Monoclinic Zn4SiGe3As8 from first principles

This crystal was built from ZnGeAs2 (I-42d) by rearranging the Zn and Ge atoms into a pattern of space group Ama2, then replacing 25% of the Ge by Si in an ordered pattern.

How was it computed?
r2SCAN: meta-GGA DFT (VASP), gave the structure
PBEsol: plane-wave DFT (GPAW), relaxed for itself
SevenNet-l3i5: machine-learned potential, relaxed for itself

Computing times, on virtual CPUs of a shared Intel Xeon server
Method | k-points | One run
r2SCAN (VASP) | 5×5×4 | not given
PBEsol (GPAW) | 5×5×4 | 5.4 min on 6 CPUs
MGGAC (VASP) | 5×5×4 | not given
HSE06 (VASP) | 6×6×4 | not given
SevenNet-l3i5 | n/a | under 1 s on 1 CPU
One run is the wall time to compute the 16-atom cell from scratch, at fixed geometry with those k-points, plus any analysis of its bands, orbitals and charges, which differs between methods. HSE06 (VASP) takes its exact exchange from every second k-point along each axis.

The density of states is a broadened average over interpolated bands, and can be 20% or more from the value at the Fermi level itself.

Where are the atoms?
The crystal is monoclinic (C2). Its primitive cell in fractional coordinates:
a, b, c = 6.885, 6.885, 8.01 Å; α, β, γ = 89.97°, 90.03°, 70.9°
Zn 0.0178 0.4847 0.7475
Zn 0.4847 0.0178 0.2525
Zn 0.0069 0.0069 0
Zn 0.0065 0.0065 0.5
Si 0.4941 0.4941 0.5
Ge 0.4812 0.0173 0.7485
Ge 0.0173 0.4812 0.2515
Ge 0.4923 0.4923 0
As 0.6271 0.628 0.7437
As 0.1198 0.1184 0.2502
As 0.6293 0.1291 0.5016
As 0.1159 0.6318 0.0006
As 0.1184 0.1198 0.7498
As 0.628 0.6271 0.2563
As 0.6318 0.1159 0.9994
As 0.1291 0.6293 0.4984

What does the calculation predict?
Property | r2SCAN | PBEsol | SevenNet-l3i5
Formation energy (eV/atom) | −0.198 | −0.096 | −0.146
Volume per atom (Å³) | 22.42 | 22.29 | 23.43
Bulk modulus (GPa) | n/a | n/a | 58
Density of states within 0.4 eV of E_F (states/eV per atom) | 0.08 | 0.12 | n/a

It has no band gap in r2SCAN.

What is known of its stability?
At 0 K, SevenNet-l3i5 finds no imaginary vibration in a supercell of 64 atoms. Its r2SCAN energy of mixing from ZnGeAs2 and ZnSiAs2 in the Ama2 structure is +3 meV/atom.